Relaxed structures: HfTiO4

In HfTiO4, every Ti atom was replaced by Ge, Zr or Nb. Each began in the structure of HfTiO4, and the atoms and the lattice relaxed within its symmetry.

HfNbO4 (P-4m2), held on the lattice of HfTiO4, relaxed in PBE (VASP):
{"group": "P-4m2", "cell": {"a": 3.501, "c": 5.234}, "sites": [["Hf", "1c", 0.5, 0.5, 0.5], ["Nb", "1a", 0, 0, 0], ["O", "2g", 0, 0.5, 0.1916], ["O", "2g", 0, 0.5, 0.6991]]}
